Relaxed structures: AuCuSn2

The amount of Hg in AuCuSn2 was varied, by putting it in place of one Au atom in cells of 36, 24 and 16 atoms. In each cell the atoms and the lattice relaxed.

Hg substituting for Au in AuCuSn2 (P-3m1), 11.1% Hg, relaxed in PBEsol (VASP):
{"group": "R-3m", "cell": {"a": 12.755, "c": 15.709}, "sites": [["Au", "6c", 0, 0, 0.333], ["Au", "18f", 0, 0.3329, 0], ["Cu", "3b", 0, 0, 0.5], ["Cu", "6c", 0, 0, 0.1665], ["Cu", "18g", 0, 0.3328, 0.5], ["Hg", "3a", 0, 0, 0], ["Sn", "18h", 0.1046, 0.5523, 0.7608], ["Sn", "18h", 0.1109, 0.2217, 0.4227], ["Sn", "18h", 0.1109, 0.5555, 0.424]]}

Hg substituting for Au in AuCuSn2 (P-3m1), 16.7% Hg, relaxed in PBEsol (VASP):
{"group": "P-31m", "cell": {"a": 7.38, "c": 10.483}, "sites": [["Au", "1a", 0, 0, 0], ["Au", "2c", "1/3", "2/3", 0], ["Au", "2d", "1/3", "2/3", 0.5], ["Cu", "2e", 0, 0, 0.2499], ["Cu", "4h", "1/3", "2/3", 0.2482], ["Hg", "1b", 0, 0, 0.5], ["Sn", "6k", 0, 0.3331, 0.8651], ["Sn", "6k", 0, 0.3436, 0.3589]]}

Hg substituting for Au in AuCuSn2 (P-3m1), 25% Hg, relaxed in PBEsol (VASP):
{"group": "C2/m", "cell": {"a": 10.505, "b": 8.547, "c": 9.065, "beta": 125.37}, "sites": [["Au", "2a", 0, 0, 0], ["Au", "4f", 0.25, 0.25, 0.5], ["Cu", "4h", 0, 0.2457, 0.5], ["Cu", "4i", 0.2493, 0, 0.9957], ["Hg", "2b", 0, 0.5, 0], ["Sn", "4i", 0.0319, 0.5, 0.3437], ["Sn", "4i", 0.0322, 0, 0.3334], ["Sn", "8j", 0.2269, 0.2417, 0.1707]]}
